Relaxed structures: Rh

In pure Rh, a fraction x of the Rh atoms was replaced by Ru. Every composition used one cell of 4 atoms, and the atoms and the lattice relaxed.

RuRh3 (Pm-3m), relaxed in optB86b-vdW (VASP):
{"group": "Pm-3m", "cell": {"a": 3.799}, "sites": [["Rh", "3c", 0, 0.5, 0.5], ["Ru", "1a", 0, 0, 0]]}

RuRh3 (Pm-3m), relaxed in SCAN (VASP):
{"group": "Pm-3m", "cell": {"a": 3.769}, "sites": [["Rh", "3c", 0, 0.5, 0.5], ["Ru", "1a", 0, 0, 0]]}

RuRh (P4/mmm), relaxed in optB86b-vdW (VASP):
{"group": "P4/mmm", "cell": {"a": 2.672, "c": 3.825}, "sites": [["Rh", "1d", 0.5, 0.5, 0.5], ["Ru", "1a", 0, 0, 0]]}

RuRh (P4/mmm), relaxed in SCAN (VASP):
{"group": "P4/mmm", "cell": {"a": 2.646, "c": 3.798}, "sites": [["Rh", "1d", 0.5, 0.5, 0.5], ["Ru", "1a", 0, 0, 0]]}

Ru3Rh (Pm-3m), relaxed in optB86b-vdW (VASP):
{"group": "Pm-3m", "cell": {"a": 3.792}, "sites": [["Rh", "1b", 0.5, 0.5, 0.5], ["Ru", "3d", 0, 0, 0.5]]}

Ru3Rh (Pm-3m), relaxed in SCAN (VASP):
{"group": "Pm-3m", "cell": {"a": 3.754}, "sites": [["Rh", "1b", 0.5, 0.5, 0.5], ["Ru", "3d", 0, 0, 0.5]]}

Ru (Fm-3m), relaxed in optB86b-vdW (VASP):
{"group": "Fm-3m", "cell": {"a": 3.791}, "sites": [["Ru", "4a", 0, 0, 0]]}
